Relaxed structures: Cs2ScAgF6

Films of Cs2ScAgF6 with (110) faces were cut to different thicknesses. Each has the bulk's composition, and bare surfaces. The in-plane lattice was held at the bulk's, and all atoms relaxed.

Cs2ScAgF6 (Fm-3m), relaxed in r2SCAN+rVV10:
{"group": "Fm-3m", "cell": {"a": 8.905}, "sites": [["Ag", "4a", 0, 0, 0], ["Cs", "8c", 0.25, 0.25, 0.25], ["F", "24e", 0, 0, 0.2735], ["Sc", "4b", 0, 0, 0.5]]}

The (110) surface of Cs2ScAgF6 (Fm-3m), 6.3 Å film, relaxed in HSE06:
20
Lattice="6.4158 0 0 0 9.0734 0 0 0 19.0069" pbc="T T F"
F 1.684 0 6.782
F 4.731 0 6.782
Cs 0 2.161 7.782
Cs 0 6.913 7.782
Sc 3.208 0 7.994
F 3.208 2.078 8.071
Ag 3.208 4.537 8.092
F 3.208 6.995 8.071
F 1.352 4.537 9.437
F 5.064 4.537 9.437
F 1.856 0 9.57
F 4.56 0 9.57
Ag 0 0 10.915
F 0 2.459 10.936
F 0 6.615 10.936
Sc 0 4.537 11.013
Cs 3.208 2.376 11.225
Cs 3.208 6.697 11.225
F 1.524 4.537 12.225
F 4.892 4.537 12.225

The (110) surface of Cs2ScAgF6 (Fm-3m), 6.3 Å film, relaxed in PBEsol:
20
Lattice="6.3089 0 0 0 8.9221 0 0 0 19.0069" pbc="T T F"
F 1.629 0 6.756
F 4.68 0 6.756
Sc 3.154 0 7.942
Cs 0 2.129 7.861
Cs 0 6.793 7.861
F 3.154 2.089 8.037
F 3.154 6.834 8.037
Ag 3.154 4.461 8.102
F 1.813 0 9.522
F 4.496 0 9.522
F 1.341 4.461 9.485
F 4.967 4.461 9.485
Ag 0 0 10.905
F 0 2.372 10.969
F 0 6.55 10.969
Cs 3.154 2.332 11.146
Sc 0 4.461 11.065
Cs 3.154 6.59 11.146
F 1.526 4.461 12.251
F 4.783 4.461 12.251

The (110) surface of Cs2ScAgF6 (Fm-3m), 6.3 Å film, relaxed in r2SCAN:
20
Lattice="6.3456 0 0 0 8.974 0 0 0 19.0069" pbc="T T F"
F 1.649 0 6.736
F 4.697 0 6.736
Cs 0 2.154 7.838
Cs 0 6.82 7.838
Sc 3.173 0 7.936
F 3.173 2.092 8.038
F 3.173 6.882 8.038
Ag 3.173 4.487 8.093
F 1.817 0 9.51
F 4.528 0 9.51
F 1.355 4.487 9.496
F 4.99 4.487 9.496
Ag 0 0 10.914
F 0 2.395 10.969
F 0 6.579 10.969
Sc 0 4.487 11.071
Cs 3.173 2.333 11.169
Cs 3.173 6.641 11.169
F 1.524 4.487 12.271
F 4.822 4.487 12.271

The (110) surface of Cs2ScAgF6 (Fm-3m), 6.3 Å film, relaxed in r2SCAN+rVV10:
20
Lattice="6.2971 0 0 0 8.9055 0 0 0 19.0069" pbc="T T F"
F 1.624 0 6.724
F 4.673 0 6.724
Sc 3.149 0 7.917
Cs 0 2.143 7.868
Cs 0 6.763 7.868
F 3.149 2.089 8.028
F 3.149 6.816 8.028
Ag 3.149 4.453 8.076
F 1.793 0 9.488
F 4.504 0 9.488
F 1.355 4.453 9.519
F 4.942 4.453 9.519
Ag 0 0 10.931
F 0 2.363 10.979
F 0 6.542 10.979
Cs 3.149 2.31 11.138
Sc 0 4.453 11.09
Cs 3.149 6.595 11.138
F 1.524 4.453 12.283
F 4.773 4.453 12.283

The (110) surface of Cs2ScAgF6 (Fm-3m), 9.5 Å film, relaxed in HSE06:
30
Lattice="6.4158 0 0 0 9.0734 0 0 0 22.1614" pbc="T T F"
F 1.696 0 6.612
F 4.72 0 6.612
Sc 3.208 0 7.835
Cs 0 2.083 7.781
Cs 0 6.991 7.781
F 3.208 2.103 7.943
F 3.208 6.971 7.943
Ag 3.208 4.537 8.115
F 1.794 0 9.356
F 4.622 0 9.356
F 1.406 4.537 9.62
F 5.01 4.537 9.62
Ag 0 0 11.081
Cs 3.208 2.165 11.081
F 0 2.526 11.081
Sc 0 4.537 11.081
F 0 6.547 11.081
Cs 3.208 6.909 11.081
F 1.406 4.537 12.541
F 5.01 4.537 12.541
F 1.794 0 12.806
F 4.622 0 12.806
Ag 3.208 4.537 14.046
F 3.208 2.103 14.218
F 3.208 6.971 14.218
Sc 3.208 0 14.326
Cs 0 2.083 14.38
Cs 0 6.991 14.38
F 1.696 0 15.55
F 4.72 0 15.55

The (110) surface of Cs2ScAgF6 (Fm-3m), 9.5 Å film, relaxed in PBEsol:
30
Lattice="6.3089 0 0 0 8.9221 0 0 0 22.1614" pbc="T T F"
F 1.641 0 6.66
F 4.668 0 6.66
Sc 3.154 0 7.861
Cs 0 2.064 7.883
Cs 0 6.858 7.883
F 3.154 2.11 7.973
F 3.154 6.812 7.973
Ag 3.154 4.461 8.111
F 1.756 0 9.394
F 4.553 0 9.394
F 1.396 4.461 9.628
F 4.913 4.461 9.628
Ag 0 0 11.081
Cs 3.154 2.141 11.081
F 0 2.454 11.081
Sc 0 4.461 11.081
F 0 6.469 11.081
Cs 3.154 6.781 11.081
F 1.396 4.461 12.533
F 4.913 4.461 12.533
F 1.756 0 12.768
F 4.553 0 12.768
Ag 3.154 4.461 14.051
F 3.154 2.11 14.189
F 3.154 6.812 14.189
Sc 3.154 0 14.3
Cs 0 2.064 14.278
Cs 0 6.858 14.278
F 1.641 0 15.501
F 4.668 0 15.501

The (110) surface of Cs2ScAgF6 (Fm-3m), 9.5 Å film, relaxed in r2SCAN:
30
Lattice="6.3456 0 0 0 8.974 0 0 0 22.1614" pbc="T T F"
F 1.659 0 6.636
F 4.687 0 6.636
Sc 3.173 0 7.848
Cs 0 2.091 7.858
Cs 0 6.883 7.858
F 3.173 2.112 7.961
F 3.173 6.862 7.961
Ag 3.173 4.487 8.095
F 1.766 0 9.378
F 4.579 0 9.378
F 1.403 4.487 9.624
F 4.943 4.487 9.624
Ag 0 0 11.081
Cs 3.173 2.159 11.081
F 0 2.475 11.081
Sc 0 4.487 11.081
F 0 6.499 11.081
Cs 3.173 6.815 11.081
F 1.403 4.487 12.537
F 4.943 4.487 12.537
F 1.766 0 12.783
F 4.579 0 12.783
Ag 3.173 4.487 14.066
F 3.173 2.112 14.201
F 3.173 6.862 14.201
Sc 3.173 0 14.314
Cs 0 2.091 14.303
Cs 0 6.883 14.303
F 1.659 0 15.525
F 4.687 0 15.525

The (110) surface of Cs2ScAgF6 (Fm-3m), 9.5 Å film, relaxed in r2SCAN+rVV10:
30
Lattice="6.2971 0 0 0 8.9055 0 0 0 22.1614" pbc="T T F"
F 1.631 0 6.653
F 4.667 0 6.653
Sc 3.149 0 7.854
Cs 0 2.087 7.901
Cs 0 6.818 7.901
F 3.149 2.107 7.971
F 3.149 6.798 7.971
Ag 3.149 4.453 8.078
F 1.752 0 9.389
F 4.545 0 9.389
F 1.401 4.453 9.63
F 4.896 4.453 9.63
Ag 0 0 11.081
Cs 3.149 2.148 11.081
F 0 2.445 11.081
Sc 0 4.453 11.081
F 0 6.46 11.081
Cs 3.149 6.757 11.081
F 1.401 4.453 12.531
F 4.896 4.453 12.531
F 1.752 0 12.773
F 4.545 0 12.773
Ag 3.149 4.453 14.083
F 3.149 2.107 14.19
F 3.149 6.798 14.19
Sc 3.149 0 14.307
Cs 0 2.087 14.261
Cs 0 6.818 14.261
F 1.631 0 15.509
F 4.667 0 15.509

The (110) surface of Cs2ScAgF6 (Fm-3m), 12.6 Å film, relaxed in HSE06:
40
Lattice="6.4158 0 0 0 9.0734 0 0 0 25.3158" pbc="T T F"
F 1.699 0 6.634
F 4.717 0 6.634
Cs 0 2.092 7.76
Cs 0 6.981 7.76
Sc 3.208 0 7.862
F 3.208 2.096 7.956
Ag 3.208 4.537 8.047
F 3.208 6.977 7.956
F 1.801 0 9.391
F 4.615 0 9.391
F 1.39 4.537 9.508
F 5.026 4.537 9.508
F 0 2.518 10.996
Sc 0 4.537 10.988
F 0 6.556 10.996
Ag 0 0 11.074
Cs 3.208 2.213 11.086
Cs 3.208 6.86 11.086
F 1.445 4.537 12.397
F 4.971 4.537 12.397
F 1.763 0 12.919
F 4.653 0 12.919
Cs 0 2.324 14.23
Ag 3.208 4.537 14.241
Cs 0 6.75 14.23
Sc 3.208 0 14.328
F 3.208 2.019 14.32
F 3.208 7.054 14.32
F 1.818 0 15.808
F 4.598 0 15.808
F 1.407 4.537 15.925
F 5.009 4.537 15.925
Ag 0 0 17.269
F 0 2.44 17.36
F 0 6.633 17.36
Sc 0 4.537 17.454
Cs 3.208 2.444 17.556
Cs 3.208 6.629 17.556
F 1.509 4.537 18.682
F 4.906 4.537 18.682

The (110) surface of Cs2ScAgF6 (Fm-3m), 12.6 Å film, relaxed in PBEsol:
40
Lattice="6.3089 0 0 0 8.9221 0 0 0 25.3158" pbc="T T F"
F 1.643 0 6.69
F 4.666 0 6.69
Sc 3.154 0 7.896
Cs 0 2.067 7.882
Cs 0 6.855 7.882
F 3.154 2.105 7.997
F 3.154 6.817 7.997
Ag 3.154 4.461 8.085
F 1.761 0 9.434
F 4.548 0 9.434
F 1.383 4.461 9.571
F 4.926 4.461 9.571
F 0 2.448 11.043
Sc 0 4.461 11.042
F 0 6.474 11.043
Ag 0 0 11.095
Cs 3.154 2.183 11.097
Cs 3.154 6.739 11.097
F 1.44 4.461 12.445
F 4.869 4.461 12.445
F 1.714 0 12.871
F 4.595 0 12.871
Cs 0 2.278 14.219
Ag 3.154 4.461 14.221
Cs 0 6.644 14.219
Sc 3.154 0 14.274
F 3.154 2.013 14.273
F 3.154 6.909 14.273
F 1.772 0 15.745
F 4.537 0 15.745
F 1.394 4.461 15.882
F 4.915 4.461 15.882
Ag 0 0 17.231
F 0 2.356 17.319
F 0 6.566 17.319
Cs 3.154 2.394 17.434
Sc 0 4.461 17.42
Cs 3.154 6.528 17.434
F 1.511 4.461 18.626
F 4.798 4.461 18.626

The (110) surface of Cs2ScAgF6 (Fm-3m), 12.6 Å film, relaxed in r2SCAN:
40
Lattice="6.3456 0 0 0 8.974 0 0 0 25.3158" pbc="T T F"
F 1.662 0 6.657
F 4.683 0 6.657
Cs 0 2.094 7.845
Cs 0 6.88 7.845
Sc 3.173 0 7.875
F 3.173 2.107 7.978
F 3.173 6.867 7.978
Ag 3.173 4.487 8.061
F 1.77 0 9.41
F 4.575 0 9.41
F 1.392 4.487 9.559
F 4.954 4.487 9.559
F 0 2.468 11.029
Sc 0 4.487 11.031
F 0 6.506 11.029
Ag 0 0 11.083
Cs 3.173 2.2 11.093
Cs 3.173 6.774 11.093
F 1.443 4.487 12.44
F 4.903 4.487 12.44
F 1.73 0 12.876
F 4.615 0 12.876
Cs 0 2.287 14.223
Ag 3.173 4.487 14.233
Cs 0 6.687 14.223
Sc 3.173 0 14.285
F 3.173 2.019 14.287
F 3.173 6.955 14.287
F 1.781 0 15.757
F 4.565 0 15.757
F 1.402 4.487 15.906
F 4.943 4.487 15.906
Ag 0 0 17.255
F 0 2.38 17.338
F 0 6.594 17.338
Sc 0 4.487 17.441
Cs 3.173 2.393 17.471
Cs 3.173 6.581 17.471
F 1.511 4.487 18.659
F 4.835 4.487 18.659

The (110) surface of Cs2ScAgF6 (Fm-3m), 12.6 Å film, relaxed in r2SCAN+rVV10:
40
Lattice="6.2971 0 0 0 8.9055 0 0 0 25.3158" pbc="T T F"
F 1.634 0 6.679
F 4.663 0 6.679
Sc 3.149 0 7.886
Cs 0 2.09 7.897
Cs 0 6.816 7.897
F 3.149 2.103 7.995
F 3.149 6.802 7.995
Ag 3.149 4.453 8.057
F 1.756 0 9.425
F 4.541 0 9.425
F 1.392 4.453 9.584
F 4.905 4.453 9.584
F 0 2.44 11.046
Sc 0 4.453 11.049
F 0 6.466 11.046
Ag 0 0 11.094
Cs 3.149 2.185 11.099
Cs 3.149 6.72 11.099
F 1.438 4.453 12.456
F 4.859 4.453 12.456
F 1.71 0 12.86
F 4.587 0 12.86
Cs 0 2.268 14.217
Ag 3.149 4.453 14.222
Cs 0 6.638 14.217
Sc 3.149 0 14.267
F 3.149 2.013 14.27
F 3.149 6.892 14.27
F 1.756 0 15.731
F 4.541 0 15.731
F 1.392 4.453 15.891
F 4.905 4.453 15.891
Ag 0 0 17.259
F 0 2.349 17.321
F 0 6.556 17.321
Cs 3.149 2.363 17.419
Sc 0 4.453 17.429
Cs 3.149 6.542 17.419
F 1.515 4.453 18.637
F 4.782 4.453 18.637
